Ba2PdAuP2 (P-6m2)

This crystal was built from Ba2PdCuP2 (P-6m2) by replacing Cu by Au.

How was it computed?
Our DFT code relaxed the cell in PBEsol, with our DFT code's soft PAW datasets, plane waves to 420 eV, Gaussian smearing of 0.1 eV. A copy was also relaxed with the hybrid HSE06 (our DFT code) and the machine-learned potential MACE-MPA-0.

Computing times, on virtual CPUs of a shared AMD EPYC server
Method | k-points | One run
PBEsol (our DFT code) | 10×10×4 | 78 s on 1 CPU
r2SCAN (our DFT code) | 10×10×4 | 29 s on 1 CPU
MS-PBEl (VASP) | 10×10×4 | not given
HSE06 (our DFT code) | 8×8×3 | 37 s on 4 CPUs
MACE-MPA-0 | n/a | under 1 s on 1 CPU
One run is the wall time to compute the 6-atom cell from scratch, at fixed geometry with those k-points, plus any analysis of its bands, orbitals and charges, which differs between methods.

The formation energy's elemental references include orthorhombic P. HSE06 tends to make a metal's bands too wide and its moments too large, so a GGA is often nearer to measurement. The density of states is a broadened average over interpolated bands, and can be 20% or more from the value at the Fermi level itself. A review of the runs doubts the density of states, as the average over energy may be far from the value at the Fermi level itself, and can even change the other way.

What does the calculation predict?
Property | Method and value
Formation energy (eV/atom) | PBEsol gives −0.970, HSE06 gives −1.041, MACE-MPA-0 gives −0.913
Volume per atom (Å³) | PBEsol gives 24.18, HSE06 gives 25.00, MACE-MPA-0 gives 25.27
Bulk modulus (GPa) | PBEsol gives 72, HSE06 gives 67, MACE-MPA-0 gives 64
Density of states at E_F (states/eV per atom) | PBEsol gives 0.22, HSE06 gives 0.17
Shear modulus (GPa) | PBEsol gives 35, HSE06 gives 32, MACE-MPA-0 gives 31
Debye temperature from elasticity (K) | PBEsol gives 251, HSE06 gives 242, MACE-MPA-0 gives 239

It has no band gap in PBEsol, and the states at the Fermi level are mainly P p and Pd d. It has none in HSE06 either.

What is known of its stability?
At 0 K, PBEsol finds no imaginary vibration at the zone centre.

Where are the atoms?
data_Ba2PdAuP2
_symmetry_space_group_name_H-M 'P-6m2'
_symmetry_Int_Tables_number 187
_cell_length_a 4.253
_cell_length_b 4.253
_cell_length_c 9.262
_cell_angle_alpha 90
_cell_angle_beta 90
_cell_angle_gamma 120
loop_
_atom_site_label
_atom_site_fract_x
_atom_site_fract_y
_atom_site_fract_z
P1 0 0 0.5
P2 0.3333 0.6667 0
Au1 0.3333 0.6667 0.5
Pd1 0 0 0
Ba1 0.6667 0.3333 0.2404